Relaxed structures: CuC4N3

In CuC4N3, a fraction x of the Cu atoms was replaced by Au. Every composition used one cell of 16 atoms with 2 of these sites, and the atoms and the lattice relaxed.

CuAuC8N6 (Cm), unstable to distortion according to a learned potential, relaxed in rVV10 (our DFT code) (doubtful: it relaxed to a cell whose proportions differ from the given one's by over 8%):
{"group": "Cm", "cell": {"a": 11.564, "b": 7.582, "c": 6.184, "beta": 119.8}, "sites": [["Au", "2a", 0.3605, 0.5, 0.0962], ["C", "2a", 0.1206, 0.5, 0.2474], ["C", "2a", 0.1899, 0.5, 0.5081], ["C", "2a", 0.2958, 0, 0.6369], ["C", "2a", 0.3714, 0, 0.516], ["C", "4b", 0.0995, 0.3404, 0.1181], ["C", "4b", 0.4058, 0.1607, 0.45], ["Cu", "2a", 0.126, 0, 0.8861], ["N", "2a", 0.2319, 0, 0.7361], ["N", "2a", 0.2522, 0.5, 0.7258], ["N", "4b", 0.0849, 0.2076, 0.0109], ["N", "4b", 0.4355, 0.2967, 0.4011]]}

CuAuC8N6 (Cm), unstable to distortion according to a learned potential, relaxed in r2SCAN+D3(BJ) (our DFT code) (doubtful: it relaxed to a cell whose proportions differ from the given one's by over 8%):
{"group": "Cm", "cell": {"a": 11.47, "b": 7.506, "c": 6.127, "beta": 119.73}, "sites": [["Au", "2a", 0.3596, 0.5, 0.0959], ["C", "2a", 0.1213, 0.5, 0.249], ["C", "2a", 0.1909, 0.5, 0.5104], ["C", "2a", 0.2952, 0, 0.6365], ["C", "2a", 0.3709, 0, 0.515], ["C", "4b", 0.1005, 0.3399, 0.119], ["C", "4b", 0.4052, 0.1615, 0.4489], ["Cu", "2a", 0.1251, 0, 0.8847], ["N", "2a", 0.2315, 0, 0.7363], ["N", "2a", 0.2529, 0.5, 0.7282], ["N", "4b", 0.086, 0.2075, 0.0104], ["N", "4b", 0.4346, 0.2982, 0.4]]}

AuC4N3 (Ima2), relaxed in HSE06+D3 (VASP):
{"group": "Ima2", "cell": {"a": 8.512, "b": 11.355, "c": 5.602}, "sites": [["Au", "4b", 0.25, 0.6717, 0.3568], ["C", "4b", 0.25, 0.0791, 0.4226], ["C", "4b", 0.25, 0.1259, 0.6556], ["C", "8c", 0.1059, 0.1477, 0.7619], ["N", "4b", 0.25, 0.0418, 0.2301], ["N", "8c", 0.0212, 0.6635, 0.3274]]}

AuC4N3 (Ima2), relaxed in rVV10 (our DFT code):
{"group": "Ima2", "cell": {"a": 8.596, "b": 10.661, "c": 5.556}, "sites": [["Au", "4b", 0.25, 0.6778, 0.36], ["C", "4b", 0.25, 0.0754, 0.4194], ["C", "4b", 0.25, 0.1253, 0.6559], ["C", "8c", 0.1065, 0.1495, 0.7638], ["N", "4b", 0.25, 0.0364, 0.2226], ["N", "8c", 0.0207, 0.6672, 0.329]]}

AuC4N3 (Ima2), relaxed in r2SCAN+D3(BJ) (our DFT code):
{"group": "Ima2", "cell": {"a": 8.515, "b": 10.532, "c": 5.542}, "sites": [["Au", "4b", 0.25, 0.6801, 0.3574], ["C", "4b", 0.25, 0.0741, 0.422], ["C", "4b", 0.25, 0.126, 0.6564], ["C", "8c", 0.1058, 0.1509, 0.7629], ["N", "4b", 0.25, 0.0337, 0.2273], ["N", "8c", 0.0214, 0.6692, 0.3273]]}
